Relaxed structures: Ga4AlP2Sb3

In Ga4AlP2Sb3, one Ga atom in 16 (site 3 of 4) was replaced by Zn or Cd. All runs used one cell of 40 atoms, in which the atoms and the lattice relaxed.

Ga4AlP2Sb3 (R3m), relaxed in r2SCAN:
{"group": "R3m", "cell": {"a": 4.162, "c": 50.864}, "sites": [["Al", "3a", 0, 0, 0.993], ["Ga", "3a", 0, 0, 0.2068], ["Ga", "3a", 0, 0, 0.3978], ["Ga", "3a", 0, 0, 0.5996], ["Ga", "3a", 0, 0, 0.8022], ["P", "3a", 0, 0, 0.5531], ["P", "3a", 0, 0, 0.9466], ["Sb", "3a", 0, 0, 0.1545], ["Sb", "3a", 0, 0, 0.3461], ["Sb", "3a", 0, 0, 0.7503]]}

Ga4AlP2Sb3 (R3m), relaxed in PBEsol:
{"group": "R3m", "cell": {"a": 4.147, "c": 50.712}, "sites": [["Al", "3a", 0, 0, 0.0072], ["Ga", "3a", 0, 0, 0.1978], ["Ga", "3a", 0, 0, 0.4003], ["Ga", "3a", 0, 0, 0.6023], ["Ga", "3a", 0, 0, 0.793], ["P", "3a", 0, 0, 0.0537], ["P", "3a", 0, 0, 0.4469], ["Sb", "3a", 0, 0, 0.2496], ["Sb", "3a", 0, 0, 0.6539], ["Sb", "3a", 0, 0, 0.8453]]}

Ga4AlP2Sb3 (R3m), relaxed in HSE06:
{"group": "R3m", "cell": {"a": 4.16, "c": 50.918}, "sites": [["Al", "3a", 0, 0, 0.9933], ["Ga", "3a", 0, 0, 0.2062], ["Ga", "3a", 0, 0, 0.3979], ["Ga", "3a", 0, 0, 0.5999], ["Ga", "3a", 0, 0, 0.8019], ["P", "3a", 0, 0, 0.5533], ["P", "3a", 0, 0, 0.9468], ["Sb", "3a", 0, 0, 0.1542], ["Sb", "3a", 0, 0, 0.3462], ["Sb", "3a", 0, 0, 0.7502]]}

Zn substituting for Ga (site 3 of 4) in Ga4AlP2Sb3 (R3m), 1 in 16, relaxed in r2SCAN:
{"group": "R3m", "cell": {"a": 8.276, "c": 51.195}, "sites": [["Al", "3a", 0, 0, 0.0071], ["Al", "9b", 0.0004, 0.5002, 0.0078], ["Ga", "3a", 0, 0, 0.1976], ["Ga", "3a", 0, 0, 0.4009], ["Ga", "3a", 0, 0, 0.6029], ["Ga", "9b", 0.0062, 0.5031, 0.7925], ["Ga", "9b", 0.1669, 0.3338, 0.9358], ["Ga", "9b", 0.168, 0.336, 0.7344], ["Ga", "9b", 0.1688, 0.3376, 0.5314], ["P", "3a", 0, 0, 0.0529], ["P", "3a", 0, 0, 0.447], ["P", "9b", 0, 0.5, 0.0537], ["P", "9b", 0.0004, 0.5002, 0.4469], ["Sb", "3a", 0, 0, 0.2492], ["Sb", "3a", 0, 0, 0.6541], ["Sb", "3a", 0, 0, 0.8441], ["Sb", "9b", 0.0009, 0.5004, 0.2496], ["Sb", "9b", 0.1672, 0.3343, 0.987], ["Sb", "9b", 0.1675, 0.335, 0.1784], ["Zn", "3a", 0, 0, 0.7919]]}

Zn substituting for Ga (site 3 of 4) in Ga4AlP2Sb3 (R3m), 1 in 16, relaxed in PBEsol:
{"group": "R3m", "cell": {"a": 8.243, "c": 51.04}, "sites": [["Al", "3a", 0, 0, 0.0073], ["Al", "9b", 0.0004, 0.5002, 0.008], ["Ga", "3a", 0, 0, 0.1975], ["Ga", "3a", 0, 0, 0.4009], ["Ga", "3a", 0, 0, 0.6029], ["Ga", "9b", 0.006, 0.503, 0.7924], ["Ga", "9b", 0.167, 0.3339, 0.9358], ["Ga", "9b", 0.1679, 0.3359, 0.7344], ["Ga", "9b", 0.1691, 0.3382, 0.5313], ["P", "3a", 0, 0, 0.0532], ["P", "3a", 0, 0, 0.4471], ["P", "9b", 0.0016, 0.5008, 0.447], ["P", "9b", 0.1667, 0.3334, 0.3874], ["Sb", "3a", 0, 0, 0.249], ["Sb", "3a", 0, 0, 0.6541], ["Sb", "3a", 0, 0, 0.8436], ["Sb", "9b", 0.0008, 0.5004, 0.2495], ["Sb", "9b", 0.1672, 0.3344, 0.987], ["Sb", "9b", 0.1677, 0.3353, 0.1782], ["Zn", "3a", 0, 0, 0.7917]]}

Zn substituting for Ga (site 3 of 4) in Ga4AlP2Sb3 (R3m), 1 in 16, relaxed in HSE06:
{"group": "R3m", "cell": {"a": 8.28, "c": 51.287}, "sites": [["Al", "3a", 0, 0, 0.507], ["Al", "9b", 0.0005, 0.5003, 0.5077], ["Ga", "3a", 0, 0, 0.1033], ["Ga", "3a", 0, 0, 0.6977], ["Ga", "3a", 0, 0, 0.9008], ["Ga", "9b", 0.0063, 0.5032, 0.2924], ["Ga", "9b", 0.1669, 0.3339, 0.4361], ["Ga", "9b", 0.1681, 0.3362, 0.2342], ["Ga", "9b", 0.1686, 0.3372, 0.0315], ["P", "3a", 0, 0, 0.5527], ["P", "3a", 0, 0, 0.947], ["P", "9b", 0, 0.5, 0.5536], ["P", "9b", 0.167, 0.334, 0.2801], ["Sb", "3a", 0, 0, 0.1543], ["Sb", "3a", 0, 0, 0.3443], ["Sb", "3a", 0, 0, 0.7491], ["Sb", "9b", 0.0011, 0.5005, 0.7496], ["Sb", "9b", 0.1672, 0.3344, 0.4871], ["Sb", "9b", 0.1675, 0.3349, 0.6783], ["Zn", "3a", 0, 0, 0.2919]]}

Cd substituting for Ga (site 3 of 4) in Ga4AlP2Sb3 (R3m), 1 in 16, relaxed in r2SCAN:
{"group": "R3m", "cell": {"a": 8.313, "c": 51.314}, "sites": [["Al", "3a", 0, 0, 0.5061], ["Al", "9b", 0.0016, 0.5008, 0.5079], ["Cd", "3a", 0, 0, 0.2921], ["Ga", "3a", 0, 0, 0.1039], ["Ga", "3a", 0, 0, 0.6974], ["Ga", "3a", 0, 0, 0.9009], ["Ga", "9b", 0.0073, 0.5037, 0.2923], ["Ga", "9b", 0.1667, 0.3333, 0.032], ["Ga", "9b", 0.1673, 0.3346, 0.4356], ["Ga", "9b", 0.1694, 0.3389, 0.2338], ["P", "3a", 0, 0, 0.5517], ["P", "3a", 0, 0, 0.947], ["P", "9b", 0.0006, 0.5003, 0.5537], ["P", "9b", 0.1729, 0.3459, 0.2794], ["Sb", "3a", 0, 0, 0.1549], ["Sb", "3a", 0, 0, 0.3468], ["Sb", "3a", 0, 0, 0.7489], ["Sb", "9b", 0.0033, 0.5017, 0.7501], ["Sb", "9b", 0.1674, 0.3349, 0.6783], ["Sb", "9b", 0.1678, 0.3356, 0.4868]]}

Cd substituting for Ga (site 3 of 4) in Ga4AlP2Sb3 (R3m), 1 in 16, relaxed in PBEsol:
{"group": "R3m", "cell": {"a": 8.279, "c": 51.152}, "sites": [["Al", "3a", 0, 0, 0.5062], ["Al", "9b", 0.0018, 0.5009, 0.5081], ["Cd", "3a", 0, 0, 0.292], ["Ga", "3a", 0, 0, 0.104], ["Ga", "3a", 0, 0, 0.6973], ["Ga", "3a", 0, 0, 0.9009], ["Ga", "9b", 0.0068, 0.5034, 0.2923], ["Ga", "9b", 0.1668, 0.3335, 0.032], ["Ga", "9b", 0.1674, 0.3347, 0.4356], ["Ga", "9b", 0.1693, 0.3387, 0.2338], ["P", "3a", 0, 0, 0.5519], ["P", "3a", 0, 0, 0.9471], ["P", "9b", 0.0005, 0.5002, 0.554], ["P", "9b", 0.1722, 0.3444, 0.2796], ["Sb", "3a", 0, 0, 0.155], ["Sb", "3a", 0, 0, 0.3464], ["Sb", "3a", 0, 0, 0.7487], ["Sb", "9b", 0.0035, 0.5018, 0.75], ["Sb", "9b", 0.1676, 0.3352, 0.6782], ["Sb", "9b", 0.1679, 0.3358, 0.4867]]}

Cd substituting for Ga (site 3 of 4) in Ga4AlP2Sb3 (R3m), 1 in 16, relaxed in HSE06:
{"group": "R3m", "cell": {"a": 8.314, "c": 51.408}, "sites": [["Al", "3a", 0, 0, 0.5061], ["Al", "9b", 0.0016, 0.5008, 0.5078], ["Cd", "3a", 0, 0, 0.2923], ["Ga", "3a", 0, 0, 0.1042], ["Ga", "3a", 0, 0, 0.6975], ["Ga", "3a", 0, 0, 0.9008], ["Ga", "9b", 0.0003, 0.5001, 0.6988], ["Ga", "9b", 0.0073, 0.5036, 0.2922], ["Ga", "9b", 0.1673, 0.3346, 0.4359], ["Ga", "9b", 0.1694, 0.3387, 0.2336], ["P", "3a", 0, 0, 0.5516], ["P", "3a", 0, 0, 0.9469], ["P", "9b", 0.0005, 0.5003, 0.5536], ["P", "9b", 0.1728, 0.3456, 0.2794], ["Sb", "3a", 0, 0, 0.155], ["Sb", "3a", 0, 0, 0.3469], ["Sb", "3a", 0, 0, 0.7489], ["Sb", "9b", 0.0034, 0.5017, 0.7501], ["Sb", "9b", 0.1674, 0.3348, 0.6783], ["Sb", "9b", 0.1678, 0.3355, 0.487]]}
